Relaxed structures: GeSi5N8

One point defect at a time was put into GeSi5N8: Si vacancy (site 1 of 2); Si vacancy (site 2 of 2); N interstitial. The perfect cell has 28 atoms. Its lattice was held, and the atoms relaxed.

A neutral Si vacancy (site 1 of 2) in GeSi5N8 (I-4), 28-atom cell, spin-polarized, relaxed in PBE:
27
Lattice="-6.5387 0 0 0 -6.5387 0 0 0 6.5875" pbc="T T T"
N -1.389 -3.03 0.626
Si -4.054 -4.897 0.803
N -5.075 -3.53 0.803
Si -2.441 -1.613 0.782
N -4.987 -6.376 1.023
N -1.422 -0.238 1.122
Si -6.512 -3.294 1.684
N -3.006 -4.763 2.18
N -3.509 -1.823 2.171
Si -1.637 -5.744 2.472
Si -4.904 -0.821 2.478
N -0.275 -4.705 2.713
N -6.317 -1.857 2.712
Ge -3.322 -3.301 3.279
N -1.88 -0.203 3.865
N -4.76 -6.371 3.952
Si -5.765 -4.902 4.106
Si -0.835 -1.602 4.124
N -4.831 -3.474 4.25
N -1.843 -3.006 4.381
Si -3.265 -6.527 4.931
N -6.411 -1.504 5.536
N -0.193 -5.008 5.572
Si -1.63 -4.027 5.784
N -3.087 -5.039 5.9
N -3.302 -1.379 5.919
Ge -6.521 -0.029 6.574

A neutral Si vacancy (site 2 of 2) in GeSi5N8 (I-4), 28-atom cell, spin-polarized, relaxed in PBE:
{"group": "P-4", "cell": {"a": 6.539, "c": 6.587}, "sites": [["Ge", "2g", 0, 0.5, 0.2445], ["N", "4h", 0.0437, 0.2095, 0.6528], ["N", "4h", 0.0459, 0.2724, 0.0836], ["N", "4h", 0.2345, 0.5231, 0.4022], ["N", "4h", 0.2463, 0.5251, 0.8397], ["Si", "1b", 0, 0, 0.5], ["Si", "4h", 0.1093, 0.7443, 0.8677], ["Si", "4h", 0.2515, 0.3774, 0.6264]]}

A neutral N interstitial in GeSi5N8 (I-4), 28-atom cell, spin-polarized, relaxed in PBE:
29
Lattice="-6.5387 0 0 0 -6.5387 0 0 0 6.5875" pbc="T T T"
N -5.123 -3.443 0.617
N -1.459 -2.986 0.63
Si -4.109 -4.864 0.831
Si -2.452 -1.601 0.869
N -5.053 -6.296 1.018
N -1.497 -0.165 1.089
Si -0.035 -3.212 1.589
N -3.517 -1.805 2.165
N -3.148 -4.773 2.287
Si -4.941 -0.81 2.434
Si -1.684 -5.691 2.491
N -0.39 -4.529 2.627
N -6.341 -1.844 2.627
Ge -3.3 -3.225 3.299
N -5.431 -6.113 3.664
N -4.369 -0.27 4.045
N -1.747 -0.152 3.953
Si -6.018 -4.588 4.11
Si -0.749 -1.579 4.085
N -4.792 -3.403 4.39
N -1.802 -2.962 4.376
Si -3.06 -0.008 5.103
N -6.314 -1.423 5.535
N -0.313 -4.913 5.582
Si -1.709 -3.947 5.808
Si -4.883 -2.385 5.802
N -3.077 -5.036 5.985
N -3.412 -1.433 6.038
Ge -0.024 -6.452 6.577
